Crystal record: PdNi3Si8 (Cmmm)

This crystal was built from CoNi3Si8 (Cmmm; itself made from NiSi2 by substitution) by replacing Co by Pd.

VASP relaxed the cell in PBEsol, with PBE PAW potentials (Si, Ni, Pd), a 450 eV cutoff, Gaussian smearing of 0.1 eV. A copy was also relaxed with the machine-learned potential PET-OMat-S.

Computing times, on virtual CPUs of a shared server
Method | k-points | One run
PBEsol (VASP) | 5×5×9 | 3.7 min on 1 CPU
r2SCAN (VASP) | 5×5×9 | 2.9 min on 8 CPUs
PET-OMat-S | n/a | under 1 s on 1 CPU
One run is the wall time to compute the 12-atom cell from scratch, at fixed geometry with those k-points, plus any analysis of its bands, orbitals and charges, which differs between methods.

The density of states is a broadened average over interpolated bands, and can be 20% or more from the value at the Fermi level itself. The properties listed below are for a state with no moment on Ni.

data_PdNi3Si8
_symmetry_space_group_name_H-M 'Cmmm'
_symmetry_Int_Tables_number 65
_cell_length_a 7.707
_cell_length_b 11.133
_cell_length_c 3.851
_cell_angle_alpha 90
_cell_angle_beta 90
_cell_angle_gamma 90
loop_
_atom_site_label
_atom_site_fract_x
_atom_site_fract_y
_atom_site_fract_z
Si1 0.2583 0.1291 0.5
Si2 0 0.376 0
Si3 0 0.1348 0
Pd1 0 0 0.5
Ni1 0.25 0.25 0
Ni2 0 0.5 0.5

At 0 K, PET-OMat-S finds no imaginary vibration in a supercell of 24 atoms.

Formation energy (eV/atom): PBEsol gives −0.393, PET-OMat-S gives −0.298
Volume per atom (Å³): PBEsol gives 13.77, PET-OMat-S gives 14.06
Bulk modulus (GPa): PET-OMat-S gives 137
Density of states within 0.4 eV of E_F (states/eV per atom): PBEsol gives 0.30

It has no band gap in PBEsol, and the states at the Fermi level are mainly Ni d and Si s. PBEsol in the program GPAW has no result, as it didn't converge within the allowed steps. PBE in the program GPAW has no result, as it didn't converge within the allowed steps.